Relaxed structures: ScNiSb

In ScNiSb, every Ni atom was replaced by Pd or Pt. Each began in the structure of ScNiSb, and the atoms and the lattice relaxed within its symmetry.

ScPtSb (F-43m), held on the lattice of ScNiSb, relaxed in PBEsol (VASP):
{"group": "F-43m", "cell": {"a": 6.036}, "sites": [["Pt", "4d", 0.25, 0.25, 0.75], ["Sb", "4a", 0, 0, 0], ["Sc", "4b", 0, 0, 0.5]]}

ScPtSb (F-43m), held on the lattice of ScNiSb, relaxed in LDA (GPAW):
{"group": "F-43m", "cell": {"a": 5.962}, "sites": [["Pt", "4d", 0.25, 0.25, 0.75], ["Sb", "4a", 0, 0, 0], ["Sc", "4b", 0, 0, 0.5]]}

ScPtSb (F-43m), held on the lattice of ScNiSb, relaxed in r2SCAN (GPAW):
{"group": "F-43m", "cell": {"a": 6.076}, "sites": [["Pt", "4d", 0.25, 0.25, 0.75], ["Sb", "4a", 0, 0, 0], ["Sc", "4b", 0, 0, 0.5]]}
